Relaxed structures: ZrSnSe4

A uniaxial stress strained a sheet of ZrSnSe4 in its plane, at right angles to a shortest lattice vector. Positive strain is tensile. The atoms and the rest of the lattice relaxed, so that the only stress is the imposed one.

A sheet of ZrSnSe4, +1.2% uniaxial strain in its plane, at right angles to a shortest lattice vector, relaxed in PBEsol (VASP):
6
Lattice="6.7781 0 0 0 3.6991 0 0 0 16.1889" pbc="T T F"
Se 4.555 0 6.519
Se 1.093 1.85 6.503
Zr 0 0 8.094
Sn 3.389 1.85 8.094
Se 2.224 0 9.67
Se 5.685 1.85 9.686

A sheet of ZrSnSe4, +2.4% uniaxial strain in its plane, at right angles to a shortest lattice vector, relaxed in PBEsol (VASP):
6
Lattice="6.8584 0 0 0 3.6919 0 0 0 16.1889" pbc="T T F"
Se 4.612 0 6.53
Se 1.109 1.846 6.51
Zr 0 0 8.094
Sn 3.429 1.846 8.094
Se 2.247 0 9.659
Se 5.75 1.846 9.678

A sheet of ZrSnSe4, +4.8% uniaxial strain in its plane, at right angles to a shortest lattice vector, relaxed in PBEsol (VASP):
6
Lattice="7.0192 0 0 0 3.6779 0 0 0 16.1889" pbc="T T F"
Se 1.139 1.839 6.526
Se 4.728 0 6.551
Zr 0 0 8.094
Sn 3.51 1.839 8.094
Se 2.292 0 9.638
Se 5.88 1.839 9.663

A sheet of ZrSnSe4, +4.8% uniaxial strain in its plane, at right angles to a shortest lattice vector, other dimensions held, relaxed in PBEsol (VASP):
6
Lattice="7.0192 0 0 0 3.708 0 0 0 16.1889" pbc="T T F"
Se 1.134 1.854 6.534
Se 4.723 0 6.556
Zr 0 0 8.094
Sn 3.51 1.854 8.094
Se 2.296 0 9.633
Se 5.885 1.854 9.655
